Relaxed structures: Pb2SSe

In Pb2SSe, every Pb atom was replaced by Zn, Ge, Cd or Sn. Each began in the structure of Pb2SSe, and the atoms and the lattice relaxed within its symmetry.

Cd2SSe (Amm2), unstable to distortion according to a learned potential, relaxed in rev-vdW-DF2 (VASP):
{"group": "Amm2", "cell": {"a": 3.895, "b": 3.833, "c": 12.637}, "sites": [["Cd", "2a", 0, 0, 0.1605], ["Cd", "2b", 0.5, 0, 0.8475], ["S", "2a", 0, 0, 0.3681], ["Se", "2b", 0.5, 0, 0.624]]}
